Monoclinic RbNaCdO2 from first principles

The starting structure is a calculated one, made by putting other elements into a structure from the Materials Project or the Crystallography Open Database and relaxing it with the learned potential PET-OMat.

We optimised the atoms and lattice with plane-wave PBEsol in VASP, keeping the symmetry. We then ran G0W0@r2SCAN (VASP) on the result. For comparison we relaxed it with the machine-learned potential SevenNet-0.

Computing times, on virtual CPUs of a shared Intel Xeon server
Method | k-points | One run
PBEsol (VASP) | 5×5×5 | not given
r2SCAN (VASP) | 5×5×5 | not given
SCAN+rVV10 (VASP) | 5×5×5 | not given
HSE06 (Quantum ESPRESSO) | 3×3×3 | 15 min on 16 CPUs
DD-r2SCANH (VASP) | 3×3×3 | not given
G0W0@r2SCAN (VASP) | 3×3×3 | not given
evGW@r2SCAN (VASP) | 2×2×3 | not given
SevenNet-0 | n/a | under 1 s on 1 CPU
One run is the wall time to compute the 10-atom cell from scratch, at fixed geometry with those k-points, plus any analysis of its bands, orbitals and charges, which differs between methods. One run of DD-r2SCANH (VASP) leaves out the run for its permittivity.

The G0W0@r2SCAN gap is rough, as its basis and k-mesh aren't fully converged.

The crystal is monoclinic (C2/c). Its primitive cell in POSCAR format:
RbNaCdO2
1.0
3.7364 -5.0198 -0.0129
3.7364 5.0198 -0.0129
-3.7406 0 4.7974
O Na Rb Cd
4 2 2 2
Direct
0.8032 0.559 0.1343
0.1968 0.441 0.8657
0.441 0.1968 0.3657
0.559 0.8032 0.6343
0.2235 0.7765 0.25
0.7765 0.2235 0.75
0.861 0.139 0.25
0.139 0.861 0.75
0.5067 0.4933 0.25
0.4933 0.5067 0.75

Property | Method and value
Band gap (eV) | PBEsol gives 1.21, G0W0@r2SCAN gives 2.74
Formation energy (eV/atom) | PBEsol gives −1.197, SevenNet-0 gives −1.192
Volume per atom (Å³) | PBEsol gives 17.95, SevenNet-0 gives 18.87
Bulk modulus (GPa) | PBEsol gives 50, SevenNet-0 gives 41
Harmonic-mean electron mass (m_e) | PBEsol gives 0.301

In PBEsol the gap is direct; the valence edge is mainly O p. evGW@r2SCAN tends to overestimate gaps. The self-consistent evGW@r2SCAN in the program VASP gives a band gap of 3.26 eV. The hybrid DD-r2SCANH in the program VASP disagrees on the band gap, giving 3.64 eV.

At 0 K, PBEsol finds no imaginary vibration at the zone centre.